Computed properties of GeCSi2O8 (P3)

This crystal was modelled from GeSiO4 (P321; itself made from SiO2 by substitution) by replacing 50% of the Ge by C in an ordered pattern.

Structure relaxed by PBE in the program VASP. Also run on that structure: the hybrid HSE06 (VASP). Relaxed separately: the machine-learned potential SevenNet-l3i5.

Computing times, on virtual CPUs of a shared server
Method | k-points | One run
PBE (VASP) | 6×6×3 | not given
MS2 (GPAW) | 6×6×3 | 4.3 min on 8 CPUs
HSE06 (VASP) | 3×3×2 | not given
SevenNet-l3i5 | n/a | under 1 s on 1 CPU
One run is the wall time to compute the 12-atom cell from scratch, at fixed geometry with those k-points, plus any analysis of its bands, orbitals and charges, which differs between methods.

A machine-learned potential finds that this structure, once disturbed, distorts and gains at least 33 meV per atom. The formation energy's elemental references include diamond-cubic C.

Band gap (eV): PBE gives 4.04, HSE06 gives 6.05
Formation energy (eV/atom): PBE gives −1.979, SevenNet-l3i5 gives −1.976
Volume per atom (Å³): PBE gives 14.08, SevenNet-l3i5 gives 14.10
Harmonic-mean electron mass (m_e): PBE gives 0.816
Harmonic-mean hole mass (m_e): PBE gives 2.00

In PBE the gap is indirect; the valence edge is mainly O p; the conduction edge is mainly O p, Ge s and O s.

At 0 K, PBE finds it unstable, with imaginary vibration at the zone centre (down to 105i cm⁻¹).

{"space_group": "P3 (No. 143)", "abc_angstrom": [4.811, 4.811, 8.429], "angles": [90, 90, 120], "sites": [["O", "3d", 0.3961, 0.0522, 0.9867], ["O", "3d", 0.0005, 0.6273, 0.5102], ["O", "1c", 0.6667, 0.3333, 0.7682], ["O", "1b", 0.3333, 0.6667, 0.2497], ["Si", "1c", 0.6667, 0.3333, 0.577], ["Si", "1b", 0.3333, 0.6667, 0.4407], ["C", "1c", 0.6667, 0.3333, 0.93], ["Ge", "1b", 0.3333, 0.6667, 0.0438]]}